Computed properties of Sr2GaNbO6 (I4/m)

The starting structure is a calculated one from the Materials Cloud three-dimensional crystals database, as copied in the data set Massive Atomic Diversity.

We optimised the atoms and lattice with plane-wave r2SCAN in VASP, keeping the symmetry. We then ran the hybrid HSE06 (VASP) on the result. For comparison we relaxed it with PBEsol (VASP).

Computing times, on virtual CPUs of a shared Intel Xeon server
Method | k-points | One run
r2SCAN (VASP) | 6×6×6 | 4.8 min on 1 CPU
PBEsol (VASP) | 6×6×6 | 2.1 min on 1 CPU
HSE06 (VASP) | 4×4×4 | 11 min on 16 CPUs
One run is the wall time to compute the 10-atom cell from scratch, at fixed geometry with those k-points, plus any analysis of its bands, orbitals and charges, which differs between methods.

The crystal is tetragonal, I4/m (No. 87), with a = 5.570 Å, c = 7.937 Å. Its sites are O 4e (0, 0, 0.250), 8h (0.223, 0.277, 0); Ga 2a (0, 0, 0); Sr 4d (0, 1/2, 1/4); Nb 2b (0, 0, 1/2).

Band gap (eV): r2SCAN gives 3.88, HSE06 gives 4.96, PBEsol gives 3.50
Formation energy (eV/atom): r2SCAN gives −3.020, PBEsol gives −2.833
Volume per atom (Å³): r2SCAN gives 12.31, PBEsol gives 12.18
Mean static permittivity: PBEsol gives 30.4

In r2SCAN the gap is direct; the valence edge is mainly O p; the conduction edge is mainly Nb d.

The measured lattice constant a is 5.57454 Å (Barnes et al., 2006), while r2SCAN gives 5.570 Å. The measured lattice constant c is 7.89566 Å (Barnes et al., 2006), while r2SCAN gives 7.937 Å. The measured volume per atom is 12.27 Å³ at 295 K (Barnes et al., 2006), while r2SCAN gives 12.31 Å³. The measured band gap is 3.8 eV (quoted by Berger et al., 2012), while HSE06 gives 4.96 eV.

At 0 K, PBEsol finds no imaginary vibration at the zone centre, though the machine-learned potential MACE-MPA-0 finds it unstable, with imaginary vibration at the zone centre (down to 35i cm⁻¹).